Relaxed structures: ZrNi4In

The amount of Sn in ZrNi4In was varied, by putting it in place of one In atom in cells of 48 and 24 atoms. In each cell the atoms and the lattice relaxed.

ZrNi4In (F-43m), relaxed in SCAN (VASP):
{"group": "F-43m", "cell": {"a": 6.83}, "sites": [["In", "4d", 0.25, 0.25, 0.75], ["Ni", "16e", 0.1248, 0.1248, 0.3752], ["Zr", "4a", 0, 0, 0]]}

Sn substituting for In in ZrNi4In (F-43m), 12.5% Sn, relaxed in r2SCAN (our DFT code):
{"group": "F-43m", "cell": {"a": 13.724}, "sites": [["In", "4b", 0, 0, 0.5], ["In", "24g", 0.0003, 0.25, 0.75], ["Ni", "16e", 0.1874, 0.1874, 0.3126], ["Ni", "16e", 0.1875, 0.1875, 0.8125], ["Ni", "48h", 0.0626, 0.0626, 0.8124], ["Ni", "48h", 0.0626, 0.0626, 0.3126], ["Sn", "4a", 0, 0, 0], ["Zr", "16e", 0.125, 0.125, 0.625], ["Zr", "16e", 0.1256, 0.1256, 0.1256]]}

Sn substituting for In in ZrNi4In (F-43m), 12.5% Sn, relaxed in PBEsol (our DFT code):
{"group": "F-43m", "cell": {"a": 13.661}, "sites": [["In", "4b", 0, 0, 0.5], ["In", "24g", 0.0003, 0.25, 0.75], ["Ni", "16e", 0.1874, 0.1874, 0.3126], ["Ni", "16e", 0.1875, 0.1875, 0.8125], ["Ni", "48h", 0.0625, 0.0625, 0.8124], ["Ni", "48h", 0.0626, 0.0626, 0.3126], ["Sn", "4a", 0, 0, 0], ["Zr", "16e", 0.125, 0.125, 0.625], ["Zr", "16e", 0.1255, 0.1255, 0.1255]]}

Sn substituting for In in ZrNi4In (F-43m), 12.5% Sn, relaxed in HSE06 (our DFT code):
{"group": "F-43m", "cell": {"a": 13.719}, "sites": [["In", "4b", 0, 0, 0.5], ["In", "24g", 0.0002, 0.25, 0.75], ["Ni", "16e", 0.1874, 0.1874, 0.3126], ["Ni", "16e", 0.1877, 0.1877, 0.8123], ["Ni", "48h", 0.0625, 0.0625, 0.3126], ["Ni", "48h", 0.0626, 0.0626, 0.8123], ["Sn", "4a", 0, 0, 0], ["Zr", "16e", 0.125, 0.125, 0.625], ["Zr", "16e", 0.1255, 0.1255, 0.1255]]}

Sn substituting for In in ZrNi4In (F-43m), 25% Sn, relaxed in r2SCAN (our DFT code):
{"group": "P-43m", "cell": {"a": 6.863}, "sites": [["In", "3d", 0, 0, 0.5], ["Ni", "4e", 0.125, 0.125, 0.125], ["Ni", "12i", 0.1249, 0.3749, 0.3749], ["Sn", "1b", 0.5, 0.5, 0.5], ["Zr", "4e", 0.2487, 0.2487, 0.7513]]}

Sn substituting for In in ZrNi4In (F-43m), 25% Sn, relaxed in PBEsol (our DFT code):
{"group": "P-43m", "cell": {"a": 6.832}, "sites": [["In", "3d", 0, 0, 0.5], ["Ni", "4e", 0.125, 0.125, 0.125], ["Ni", "12i", 0.1249, 0.3749, 0.3749], ["Sn", "1b", 0.5, 0.5, 0.5], ["Zr", "4e", 0.2488, 0.2488, 0.7512]]}

Sn substituting for In in ZrNi4In (F-43m), 25% Sn, relaxed in SCAN (VASP):
{"group": "P-43m", "cell": {"a": 6.837}, "sites": [["In", "3d", 0, 0, 0.5], ["Ni", "4e", 0.125, 0.125, 0.125], ["Ni", "12i", 0.1249, 0.3748, 0.3748], ["Sn", "1b", 0.5, 0.5, 0.5], ["Zr", "4e", 0.2485, 0.2485, 0.7515]]}

Sn substituting for In in ZrNi4In (F-43m), 25% Sn, relaxed in HSE06 (our DFT code):
{"group": "P-43m", "cell": {"a": 6.859}, "sites": [["In", "3d", 0, 0, 0.5], ["Ni", "4e", 0.1248, 0.1248, 0.1248], ["Ni", "12i", 0.1246, 0.375, 0.375], ["Sn", "1b", 0.5, 0.5, 0.5], ["Zr", "4e", 0.2489, 0.2489, 0.7511]]}
